Relaxed structures: Al2AsSb

In Al2AsSb, one Al atom in 16 (next to 3 As and 1 Sb) was replaced by Zn or Sn. All runs used one cell of 32 atoms, in which the atoms and the lattice relaxed.

Al2AsSb (R3m), relaxed in PBEsol:
{"group": "R3m", "cell": {"a": 4.185, "c": 41.026}, "sites": [["Al", "3a", 0, 0, 0.2446], ["Al", "3a", 0, 0, 0.5], ["Al", "3a", 0, 0, 0.7552], ["Al", "3a", 0, 0, 0.9999], ["As", "3a", 0, 0, 0.1846], ["As", "3a", 0, 0, 0.4399], ["Sb", "3a", 0, 0, 0.6905], ["Sb", "3a", 0, 0, 0.9353]]}

Zn substituting for Al (next to 3 As and 1 Sb) in Al2AsSb (R3m), 1 in 16, relaxed in PBEsol:
{"group": "R3m", "cell": {"a": 8.32, "c": 41.297}, "sites": [["Al", "3a", 0, 0, 0.0002], ["Al", "3a", 0, 0, 0.5008], ["Al", "3a", 0, 0, 0.7562], ["Al", "9b", 0.0001, 0.5, 0.7567], ["Al", "9b", 0.002, 0.501, 0.5012], ["Al", "9b", 0.0047, 0.5024, 0.0004], ["Al", "9b", 0.1693, 0.3385, 0.5767], ["As", "3a", 0, 0, 0.5604], ["As", "3a", 0, 0, 0.8152], ["As", "9b", 0.0006, 0.5003, 0.8159], ["As", "9b", 0.1679, 0.3359, 0.8936], ["Sb", "3a", 0, 0, 0.0644], ["Sb", "3a", 0, 0, 0.307], ["Sb", "9b", 0.0004, 0.5002, 0.0644], ["Sb", "9b", 0.0014, 0.5007, 0.3086], ["Zn", "3a", 0, 0, 0.2431]]}

Sn substituting for Al (next to 3 As and 1 Sb) in Al2AsSb (R3m), 1 in 16, relaxed in PBEsol:
{"group": "R3m", "cell": {"a": 8.443, "c": 41.025}, "sites": [["Al", "3a", 0, 0, 0.245], ["Al", "3a", 0, 0, 0.5004], ["Al", "3a", 0, 0, 0.9996], ["Al", "9b", 0.0055, 0.5027, 0.9994], ["Al", "9b", 0.1668, 0.3335, 0.5778], ["Al", "9b", 0.1674, 0.3349, 0.8345], ["Al", "9b", 0.1678, 0.3355, 0.0886], ["As", "3a", 0, 0, 0.1853], ["As", "3a", 0, 0, 0.44], ["As", "9b", 0.0001, 0.5001, 0.1843], ["As", "9b", 0.1773, 0.3547, 0.7744], ["Sb", "3a", 0, 0, 0.6867], ["Sb", "3a", 0, 0, 0.9348], ["Sb", "9b", 0.0012, 0.5006, 0.6904], ["Sb", "9b", 0.1668, 0.3336, 0.2681], ["Sn", "3a", 0, 0, 0.7557]]}
